Triclinic Au2ZnSiSeTe3 from first principles

Au2ZnSiSeTe3 was derived from Ag2HgSiSeTe3 (Cm) by rearranging the Si and Ag atoms into a pattern of space group P1, then replacing Ag by Au, then replacing Hg by Zn.

GPAW relaxed the cell in PBEsol, with GPAW's PBE PAW data sets, plane waves to 550 eV, Gaussian smearing of 0.02 eV. That geometry also served for the hybrid HSE06 (VASP). A copy was also relaxed with the machine-learned potential PET-MAD-S 1.6.

Computing times, on virtual CPUs of a shared AMD EPYC server
Method | k-points | One run
PBEsol (GPAW) | 4×4×3 | 9.8 min on 8 CPUs
r2SCAN (VASP) | 4×4×3 | not given
TPSSh (VASP) | 2×2×2 | not given
HSE06 (VASP) | 3×3×2 | not given
PET-MAD-S 1.6 | n/a | under 1 s on 1 CPU
One run is the wall time to compute the 16-atom cell from scratch, at fixed geometry with those k-points, plus any analysis of its bands, orbitals and charges, which differs between methods. Semilocal runs correct the energies, forces and stresses of HSE06 (VASP) for a coarse k-mesh, and a single run's time leaves them out.

An atom moved by 1.3 Å as the cell relaxed, so its bonds may not be those that it was built with. Spin-orbit coupling is left out of the properties listed below, though the crystal holds Te. The HSE06 k-mesh is coarse, which can put its gap about 0.05 eV off.

The crystal is triclinic (P1). Its primitive cell in POSCAR format:
Au2ZnSiSeTe3
1.0
-0.0684 -4.4094 5.586
0.1331 4.4237 5.6122
-9.073 -0.1927 0.0403
Si Au Se Te Zn
2 4 2 6 2
Direct
0.2472 0.2956 0.2864
0.2242 0.7826 0.4909
0.7336 0.8465 0.72
0.8241 0.2866 0.0269
0.8416 0.1682 0.5874
0.1737 0.699 0.967
0.3821 0.452 0.4711
0.829 0.9151 0.9834
0.3916 0.3621 0.0356
0.8675 0.8443 0.4406
0.8734 0.4405 0.7685
0.3983 0.9333 0.2906
0.3494 0.8622 0.746
0.8823 0.3652 0.3113
0.1751 0.203 0.8554
0.8851 0.6222 0.112

Method | Band gap (eV) | Formation energy (eV/atom) | Volume per atom (Å³) | Bulk modulus (GPa)
PBEsol | 0.61 | −0.053 | 28.03 | n/a
HSE06 | 1.24 | n/a | n/a | n/a
PET-MAD-S 1.6 | n/a | −0.132 | 29.39 | 23

In PBEsol the gap is indirect; the valence edge is mainly Au d and Te p.

At 0 K, PET-MAD-S 1.6 finds no imaginary vibration in a supercell of 64 atoms.